Crystal record: Mn4Rh4CuIr3Si4 (P-43m)

This crystal was built from MnRhCoSi (F-43m) by replacing 75% of the Co by Ir in an ordered pattern, then replacing Co by Cu.

Our DFT code relaxed the cell in PBEsol, with our DFT code's soft PAW datasets, plane waves to 420 eV, Gaussian smearing of 0.1 eV. That geometry also served for the hybrid HSE06 (our DFT code). A copy was also relaxed with the machine-learned potential MACE-MPA-0.

Computing times, on virtual CPUs of a shared AMD EPYC server
Method | k-points | One run
PBEsol (our DFT code) | 5×5×5 | 74 s on 1 CPU
r2SCAN (VASP) | 5×5×5 | not given
SCAN+rVV10 (VASP) | 5×5×5 | not given
HSE06 (our DFT code) | 5×5×5 | 1.7 min on 12 CPUs
HISS (our DFT code) | 5×5×5 | 2.1 min on 12 CPUs
MACE-MPA-0 | n/a | under 1 s on 1 CPU
PBEsol+DMFT (w2dynamics) | 6×6×6 | not given
One run is the wall time to compute the 16-atom cell from scratch, at fixed geometry with those k-points, plus any analysis of its bands, orbitals and charges, which differs between methods. DMFT's k-points and times are for primitive cells, which can have fewer atoms, and one run covers its bands and all the iterations of its loop.

A machine-learned potential finds that this structure, once disturbed, distorts and gains at least 24 meV per atom. The formation energy's elemental references include antiferromagnetic fcc Mn. HSE06 tends to make a metal's bands too wide and its moments too large, so a GGA is often nearer to measurement. The spins were started parallel, and another order may lie lower.

Formation energy (eV/atom): PBEsol gives −0.422, MACE-MPA-0 gives −0.463
Spin moment per atom (μB): PBEsol gives 1.12, HSE06 gives 1.18
Volume per atom (Å³): PBEsol gives 12.91, MACE-MPA-0 gives 13.34
Bulk modulus (GPa): MACE-MPA-0 gives 210

It has no band gap in PBEsol. It has none in HSE06 or HISS either. Dynamical mean-field theory (PBEsol+DMFT in w2dynamics; U = 6 eV and J = 0.76 eV on Mn d; U = 4.5 eV and J = 0.67 eV on Rh d) describes the paramagnet at 600 K. Such results depend on U and J. The paramagnet is a bad metal, in which d electrons of Mn scatter too strongly to form quasiparticles, so it has no mass enhancement. It has unscreened d moments of up to 3.7 μB.

At 0 K, MACE-MPA-0 finds no imaginary vibration at the zone centre.

The crystal is cubic (P-43m). Its primitive cell in extended XYZ format, in Å:
16
Lattice="-4.1804 -4.1804 0 4.1804 -4.1804 0 0 0 5.912" pbc="T T T"
Si 0 -4.187 2.951
Si 2.084 -6.271 0.005
Si -2.084 -6.271 0.005
Si 0 -8.354 2.951
Mn 0 -0.058 5.871
Mn 2.032 -2.09 2.997
Mn -2.032 -2.09 2.997
Mn 0 -4.123 5.871
Ir 0 -6.271 4.434
Ir -2.09 -4.18 1.478
Ir 2.09 -4.18 1.478
Cu 0 -2.09 4.434
Rh 0 -2.09 1.478
Rh 2.09 -4.18 4.434
Rh -2.09 -4.18 4.434
Rh 0 -6.271 1.478